Relaxed structures: Ta4TiV3Fe4

In Ta4TiV3Fe4, every Ti atom was replaced by Cr or Nb. Each began in the structure of Ta4TiV3Fe4, and the atoms and the lattice relaxed within its symmetry.

Ta4TiV3Fe4 (P2/m), relaxed in OFR2 (VASP):
{"group": "P2/m", "cell": {"a": 4.933, "b": 5.02, "c": 6.642, "beta": 90.02}, "sites": [["Fe", "4o", 0.2453, 0.2516, 0.253], ["Ta", "2m", 0.2491, 0, 0.6177], ["Ta", "2n", 0.2483, 0.5, 0.8779], ["Ti", "1d", 0.5, 0, 0], ["V", "1a", 0, 0, 0], ["V", "1f", 0, 0.5, 0.5], ["V", "1h", 0.5, 0.5, 0.5]]}

Ta4TiV3Fe4 (P2/m), relaxed in HSE06 (our DFT code):
{"group": "P2/m", "cell": {"a": 5.043, "b": 5.08, "c": 6.448, "beta": 90.25}, "sites": [["Fe", "4o", 0.2552, 0.248, 0.2539], ["Ta", "2m", 0.251, 0, 0.8805], ["Ta", "2n", 0.252, 0.5, 0.6127], ["Ti", "1b", 0, 0.5, 0], ["V", "1c", 0, 0, 0.5], ["V", "1e", 0.5, 0.5, 0], ["V", "1g", 0.5, 0, 0.5]]}

Ta4TiV3Fe4 (P2/m), relaxed in vdW-DF2 (SIESTA):
{"group": "P2/m", "cell": {"a": 5.049, "b": 5.152, "c": 6.837, "beta": 90.06}, "sites": [["Fe", "4o", 0.2546, 0.2482, 0.2528], ["Ta", "2m", 0.2515, 0, 0.8773], ["Ta", "2n", 0.251, 0.5, 0.6181], ["Ti", "1b", 0, 0.5, 0], ["V", "1c", 0, 0, 0.5], ["V", "1e", 0.5, 0.5, 0], ["V", "1g", 0.5, 0, 0.5]]}

Ta4V3CrFe4 (P2/m), relaxed in PBEsol (our DFT code):
{"group": "P2/m", "cell": {"a": 4.748, "b": 4.975, "c": 6.736, "beta": 90.6}, "sites": [["Cr", "1d", 0.5, 0, 0], ["Fe", "4o", 0.2506, 0.2489, 0.2491], ["Ta", "2m", 0.2515, 0, 0.6267], ["Ta", "2n", 0.2512, 0.5, 0.8769], ["V", "1a", 0, 0, 0], ["V", "1f", 0, 0.5, 0.5], ["V", "1h", 0.5, 0.5, 0.5]]}

Ta4V3CrFe4 (P2/m), relaxed in HSE06 (our DFT code):
{"group": "P2/m", "cell": {"a": 4.745, "b": 5.056, "c": 6.678, "beta": 90.9}, "sites": [["Cr", "1d", 0.5, 0, 0], ["Fe", "4o", 0.2507, 0.2495, 0.2497], ["Ta", "2m", 0.2543, 0, 0.6306], ["Ta", "2n", 0.2493, 0.5, 0.8742], ["V", "1a", 0, 0, 0], ["V", "1f", 0, 0.5, 0.5], ["V", "1h", 0.5, 0.5, 0.5]]}

Ta4NbV3Fe4 (P2/m), relaxed in PBEsol (our DFT code):
{"group": "P2/m", "cell": {"a": 4.896, "b": 5.036, "c": 6.747, "beta": 90.13}, "sites": [["Fe", "4o", 0.2576, 0.2467, 0.2576], ["Nb", "1b", 0, 0.5, 0], ["Ta", "2m", 0.2565, 0, 0.874], ["Ta", "2n", 0.2523, 0.5, 0.6176], ["V", "1c", 0, 0, 0.5], ["V", "1e", 0.5, 0.5, 0], ["V", "1g", 0.5, 0, 0.5]]}

Ta4NbV3Fe4 (P2/m), relaxed in OFR2 (VASP):
{"group": "P2/m", "cell": {"a": 4.927, "b": 5.047, "c": 6.721, "beta": 90.1}, "sites": [["Fe", "4o", 0.2575, 0.2466, 0.2575], ["Nb", "1b", 0, 0.5, 0], ["Ta", "2m", 0.2565, 0, 0.8744], ["Ta", "2n", 0.2526, 0.5, 0.6171], ["V", "1c", 0, 0, 0.5], ["V", "1e", 0.5, 0.5, 0], ["V", "1g", 0.5, 0, 0.5]]}

Ta4NbV3Fe4 (P2/m), relaxed in HSE06 (our DFT code):
{"group": "P2/m", "cell": {"a": 5.014, "b": 5.112, "c": 6.549, "beta": 90.2}, "sites": [["Fe", "4o", 0.2572, 0.2466, 0.2575], ["Nb", "1b", 0, 0.5, 0], ["Ta", "2m", 0.2569, 0, 0.8742], ["Ta", "2n", 0.2548, 0.5, 0.6149], ["V", "1c", 0, 0, 0.5], ["V", "1e", 0.5, 0.5, 0], ["V", "1g", 0.5, 0, 0.5]]}

Ta4NbV3Fe4 (P2/m), relaxed in vdW-DF2 (SIESTA):
{"group": "P2/m", "cell": {"a": 5.069, "b": 5.182, "c": 6.904, "beta": 90.1}, "sites": [["Fe", "4o", 0.2418, 0.2535, 0.2578], ["Nb", "1d", 0.5, 0, 0], ["Ta", "2m", 0.2478, 0, 0.6167], ["Ta", "2n", 0.2433, 0.5, 0.874], ["V", "1a", 0, 0, 0], ["V", "1f", 0, 0.5, 0.5], ["V", "1h", 0.5, 0.5, 0.5]]}
